Relaxed structures: WTiO4

Hydrostatic pressure was applied to WTiO4. The atoms and the lattice relaxed at each pressure.

WTiO4 (I-4m2), at 10 GPa, relaxed in PBEsol (VASP):
{"group": "I-4m2", "cell": {"a": 3.864, "c": 8.273}, "sites": [["O", "4e", 0, 0, 0.246], ["O", "4f", 0, 0.5, 0.5007], ["Ti", "2d", 0, 0.5, 0.75], ["W", "2a", 0, 0, 0]]}

WTiO4 (I-4m2), at 20 GPa, relaxed in PBEsol (VASP):
{"group": "I-4m2", "cell": {"a": 3.831, "c": 8.069}, "sites": [["O", "4e", 0, 0, 0.251], ["O", "4f", 0, 0.5, 0.0028], ["Ti", "2d", 0, 0.5, 0.75], ["W", "2a", 0, 0, 0]]}
